Relaxed structures: Pd4Au4Ag

The outermost plane of Au on both faces of a (100) film of Pd4Au4Ag was replaced by Li, Ni or Cu. The film has 18 atoms in its cell. They relaxed, at the in-plane lattice that an earlier step gave it.

A (100) film of Pd4Au4Ag, about 8 Å thick (on the ordered crystal's own axes), relaxed in PBEsol:
18
Lattice="8.439 0 0 0 3.9944 0 0 0 20.0563" pbc="T T F"
Au 2.761 0 6.534
Au 5.678 0 6.534
Pd 0 0 6.642
Ag 4.22 1.997 7.823
Pd 1.365 1.997 7.89
Pd 7.074 1.997 7.89
Pd 0 0 9.326
Au 2.803 0 9.332
Au 5.637 0 9.332
Au 1.417 1.997 10.724
Pd 4.22 1.997 10.73
Au 7.022 1.997 10.724
Ag 0 0 12.233
Pd 2.854 0 12.166
Pd 5.585 0 12.166
Pd 4.22 1.997 13.414
Au 1.459 1.997 13.522
Au 6.98 1.997 13.522

A (100) film of Pd4Au4Ag, about 8 Å thick (on the ordered crystal's own axes), with Li for the outermost Au, relaxed in PBEsol:
18
Lattice="8.439 0 0 0 3.9944 0 0 0 19.9883" pbc="T T F"
Li 2.522 0 6.579
Li 5.917 0 6.579
Pd 0 0 6.748
Ag 4.22 1.997 7.781
Pd 1.369 1.997 7.93
Pd 7.071 1.997 7.93
Au 2.794 0 9.202
Au 5.645 0 9.202
Pd 0 0 9.4
Pd 4.22 1.997 10.588
Au 1.426 1.997 10.786
Au 7.013 1.997 10.786
Pd 2.851 0 12.059
Pd 5.588 0 12.059
Ag 0 0 12.208
Pd 4.22 1.997 13.24
Li 1.698 1.997 13.409
Li 6.741 1.997 13.409

A (100) film of Pd4Au4Ag, about 8 Å thick (on the ordered crystal's own axes), with Ni for the outermost Au, spin-polarized, relaxed in PBEsol:
18
Lattice="8.439 0 0 0 3.9944 0 0 0 19.9883" pbc="T T F"
Pd 0 0 6.659
Ni 2.567 0 6.839
Ni 5.872 0 6.839
Ag 4.22 1.997 7.665
Pd 1.396 1.997 7.834
Pd 7.043 1.997 7.834
Pd 0 0 9.305
Au 2.824 0 9.312
Au 5.616 0 9.312
Au 1.396 1.997 10.676
Pd 4.22 1.997 10.683
Au 7.043 1.997 10.676
Pd 2.823 0 12.154
Pd 5.616 0 12.154
Ag 0 0 12.324
Ni 1.652 1.997 13.149
Ni 6.787 1.997 13.149
Pd 4.22 1.997 13.33

A (100) film of Pd4Au4Ag, about 8 Å thick (on the ordered crystal's own axes), with Cu for the outermost Au, relaxed in PBEsol:
18
Lattice="8.439 0 0 0 3.9944 0 0 0 19.9883" pbc="T T F"
Pd 0 0 6.663
Cu 2.621 0 6.781
Cu 5.818 0 6.781
Ag 4.22 1.997 7.684
Pd 1.384 1.997 7.856
Pd 7.055 1.997 7.856
Pd 0 0 9.321
Au 2.815 0 9.292
Au 5.624 0 9.292
Au 1.404 1.997 10.696
Pd 4.22 1.997 10.667
Au 7.035 1.997 10.696
Pd 2.836 0 12.132
Pd 5.603 0 12.132
Ag 0 0 12.304
Cu 1.598 1.997 13.207
Cu 6.841 1.997 13.207
Pd 4.22 1.997 13.326
